Crystal record: AgCuSb (F-43m)

The starting structure is a calculated one from the Alexandria database (agm003158620).

Structure relaxed by r2SCAN in our DFT code. Relaxed separately: the hybrid HSE06 (our DFT code).

Computing times, on virtual CPUs of a shared AMD EPYC server
Method | k-points | One run
r2SCAN (our DFT code) | 11×11×11 | 30 s on 1 CPU
rSCAN (VASP) | 11×11×11 | not given
HSE06 (our DFT code) | 9×9×9 | 49 s on 4 CPUs
HSE12+SOC (our DFT code) | 9×9×9 | 1.9 min on 16 CPUs
One run is the wall time to compute the 3-atom cell from scratch, at fixed geometry with those k-points, plus any analysis of its bands, orbitals and charges, which differs between methods.

The plasma energy is the unscreened one, from the bands' slopes on the Fermi surface, which was sampled on a fine grid of its own, and not on the k-mesh. It is not the plasmon's energy, which is shifted by transitions between bands. Among metals that have been measured, Drude fits to optical data mostly come within 10% of such values for simple and noble metals. They are up to about 40% lower for transition metals and their compounds, and lower still for strongly correlated ones. The resistivity is only the part that phonons cause in a perfect, ordered crystal, by the Boltzmann equation with harmonic phonons and no thermal expansion. ABINIT's is scaled to our DFT code's PBEsol plasma energy. In tests, half of 74 compounds measured 1.1 to 2 times r2SCAN's value, or 1.2 to 2.1 times PBEsol's, in part from their defects. A quarter measured more, carbides often several times as much, and a few about a third less than was computed. HSE06 tends to make a metal's bands too wide and its moments too large, so a GGA is often nearer to measurement.

The crystal is cubic (F-43m). Its primitive cell in fractional coordinates:
a, b, c = 4.355, 4.355, 4.355 Å; α, β, γ = 60°, 60°, 60°
Cu 0 0 0
Ag 0.75 0.75 0.75
Sb 0.25 0.25 0.25

At 0 K, r2SCAN finds no imaginary vibration in a supercell of 192 atoms. In r2SCAN it is unstable against its elements.

Property | r2SCAN | HSE06
Formation energy (eV/atom) | 0.040 | 0.009
Volume per atom (Å³) | 19.46 | 19.75
Resistivity from phonons at 300 K (mean over directions), in μΩ cm | 9.0 | n/a
Drude plasma energy (mean over directions), in eV | 6.90 | n/a

It has no band gap in r2SCAN, and the states at the Fermi level are mainly Sb p. It has none in HSE06 or HSE12+SOC either.